Relaxed structures: Fe4Co3Pd

In Fe4Co3Pd, every Pd atom was replaced by Mn, Ni or Pt. Each began in the structure of Fe4Co3Pd, and the atoms and the lattice relaxed within its symmetry.

Fe4Co3Pd (Cmmm), spin-polarized, relaxed in r2SCAN (VASP):
{"group": "Cmmm", "cell": {"a": 5.782, "b": 11.515, "c": 2.901}, "sites": [["Co", "2d", 0, 0, 0.5], ["Co", "4j", 0, 0.2544, 0.5], ["Fe", "8p", 0.2342, 0.1307, 0], ["Pd", "2c", 0, 0.5, 0.5]]}

Fe4Co3Mn (Cmmm), spin-polarized, relaxed in r2SCAN (VASP):
{"group": "Cmmm", "cell": {"a": 5.729, "b": 11.48, "c": 2.836}, "sites": [["Co", "2d", 0, 0, 0.5], ["Co", "4j", 0, 0.2527, 0.5], ["Fe", "8p", 0.2415, 0.1283, 0], ["Mn", "2c", 0, 0.5, 0.5]]}

Fe4Co3Ni (Cmmm), spin-polarized, relaxed in PBE (GPAW):
{"group": "Cmmm", "cell": {"a": 5.679, "b": 11.303, "c": 2.89}, "sites": [["Co", "2d", 0, 0, 0.5], ["Co", "4j", 0, 0.2517, 0.5], ["Fe", "8p", 0.2478, 0.1255, 0], ["Ni", "2c", 0, 0.5, 0.5]]}

Fe4Co3Ni (Cmmm), spin-polarized, relaxed in r2SCAN (VASP):
{"group": "Cmmm", "cell": {"a": 5.661, "b": 11.27, "c": 2.867}, "sites": [["Co", "2d", 0, 0, 0.5], ["Co", "4j", 0, 0.2516, 0.5], ["Fe", "8p", 0.2473, 0.1257, 0], ["Ni", "2c", 0, 0.5, 0.5]]}

Fe4Co3Pt (Cmmm), spin-polarized, relaxed in r2SCAN (VASP):
{"group": "Cmmm", "cell": {"a": 5.801, "b": 11.645, "c": 2.87}, "sites": [["Co", "2d", 0, 0, 0.5], ["Co", "4j", 0, 0.2546, 0.5], ["Fe", "8p", 0.2327, 0.1315, 0], ["Pt", "2c", 0, 0.5, 0.5]]}
